Relaxed structures: K4ZnPAs

One point defect at a time was put into K4ZnPAs: Zn vacancy; P-on-As antisite. The perfect cell has 28 atoms. Its lattice was held, and the atoms relaxed.

A neutral Zn vacancy in K4ZnPAs (R3m), 28-atom cell, relaxed in r2SCAN (VASP):
{"group": "R3m", "cell": {"a": 11.367, "c": 26.482}, "sites": [["As", "3a", 0, 0, 0.4785], ["As", "9b", 0.0003, 0.5002, 0.414], ["K", "3a", 0, 0, 0.1112], ["K", "3a", 0, 0, 0.2687], ["K", "3a", 0, 0, 0.6987], ["K", "3a", 0, 0, 0.8879], ["K", "9b", 0.0066, 0.5033, 0.2883], ["K", "9b", 0.1683, 0.3366, 0.0412], ["K", "9b", 0.1704, 0.3408, 0.458], ["K", "9b", 0.1778, 0.3557, 0.2074], ["P", "3a", 0, 0, 0.5742], ["P", "9b", 0.0002, 0.5001, 0.5835], ["Zn", "9b", 0.1688, 0.3376, 0.8341]]}

A neutral Zn vacancy in K4ZnPAs (R3m), 28-atom cell, relaxed in PBEsol (VASP):
{"group": "R3m", "cell": {"a": 11.268, "c": 26.326}, "sites": [["As", "3a", 0, 0, 0.4815], ["As", "9b", 0.1667, 0.3334, 0.7464], ["K", "3a", 0, 0, 0.1109], ["K", "3a", 0, 0, 0.268], ["K", "3a", 0, 0, 0.6993], ["K", "3a", 0, 0, 0.8886], ["K", "9b", 0.0073, 0.5036, 0.2879], ["K", "9b", 0.1671, 0.3341, 0.0405], ["K", "9b", 0.1701, 0.3403, 0.4569], ["K", "9b", 0.1777, 0.3554, 0.2086], ["P", "3a", 0, 0, 0.5763], ["P", "9b", 0.0002, 0.5001, 0.5838], ["Zn", "9b", 0.1688, 0.3377, 0.8338]]}

A neutral P-on-As antisite in K4ZnPAs (R3m), 28-atom cell, relaxed in r2SCAN (VASP):
{"group": "R3m", "cell": {"a": 11.367, "c": 26.482}, "sites": [["As", "9b", 0.0006, 0.5003, 0.4156], ["K", "3a", 0, 0, 0.1161], ["K", "3a", 0, 0, 0.2921], ["K", "3a", 0, 0, 0.7062], ["K", "3a", 0, 0, 0.8837], ["K", "9b", 0.0005, 0.5003, 0.8845], ["K", "9b", 0.0028, 0.5014, 0.1166], ["K", "9b", 0.1671, 0.3342, 0.6236], ["K", "9b", 0.1685, 0.337, 0.041], ["P", "3a", 0, 0, 0.416], ["P", "3a", 0, 0, 0.5821], ["P", "9b", 0.1668, 0.3336, 0.9182], ["Zn", "3a", 0, 0, 0.4991], ["Zn", "9b", 0.0001, 0.5, 0.5021]]}

A neutral P-on-As antisite in K4ZnPAs (R3m), 28-atom cell, relaxed in PBEsol (VASP):
{"group": "R3m", "cell": {"a": 11.268, "c": 26.326}, "sites": [["As", "9b", 0.0006, 0.5003, 0.4149], ["K", "3a", 0, 0, 0.1155], ["K", "3a", 0, 0, 0.292], ["K", "3a", 0, 0, 0.7063], ["K", "3a", 0, 0, 0.8844], ["K", "9b", 0.0006, 0.5003, 0.8852], ["K", "9b", 0.0029, 0.5014, 0.1161], ["K", "9b", 0.1671, 0.3342, 0.6233], ["K", "9b", 0.1686, 0.3372, 0.0411], ["P", "3a", 0, 0, 0.4155], ["P", "3a", 0, 0, 0.5829], ["P", "9b", 0.1668, 0.3336, 0.9188], ["Zn", "3a", 0, 0, 0.4992], ["Zn", "9b", 0.0001, 0.5001, 0.5021]]}
